Crystal record: Sr2SnSb2 (Immm)

This crystal was built from Sr2SnBi2 (Immm) by replacing Bi by Sb.

r2SCAN: meta-GGA DFT (VASP), gave the structure
PBEsol: plane-wave DFT (VASP), relaxed for itself
PET-OMAD-S: machine-learned potential, relaxed for itself

Computing times, on virtual CPUs of a shared Intel Xeon server
Method | k-points | One run
r2SCAN (VASP) | 9×9×9 | not given
r2SCAN (GPAW) | 9×9×9 | 11 min on 8 CPUs
PBEsol (VASP) | 9×9×9 | not given
HSE06 (VASP) | 8×8×8 | not given
PET-OMAD-S | n/a | under 1 s on 1 CPU
One run is the wall time to compute the 5-atom cell from scratch, at fixed geometry with those k-points, plus any analysis of its bands, orbitals and charges, which differs between methods. HSE06 (VASP) takes its exact exchange from every second k-point along each axis.

The density of states is a broadened average over interpolated bands, and can be 20% or more from the value at the Fermi level itself.

{"space_group": "Immm (No. 71)", "abc_angstrom": [4.602, 7.413, 9.626], "angles": [90, 90, 90], "sites": [["Sr", "4i", 0, 0, 0.2811], ["Sn", "2b", 0.5, 0, 0], ["Sb", "4g", 0, 0.2962, 0]]}

Method | Formation energy (eV/atom) | Volume per atom (Å³) | Bulk modulus (GPa) | Density of states at E_F (states/eV per atom)
r2SCAN | −0.866 | 32.84 | n/a | 0.33
PBEsol | −0.781 | 31.57 | n/a | 0.40
PET-OMAD-S | −0.788 | 31.41 | 40 | n/a

It has no band gap in r2SCAN, and the states at the Fermi level are mainly Sb p and Sn p. It has none in HSE06 either.

At 0 K, PET-OMAD-S finds no imaginary vibration in a supercell of 40 atoms.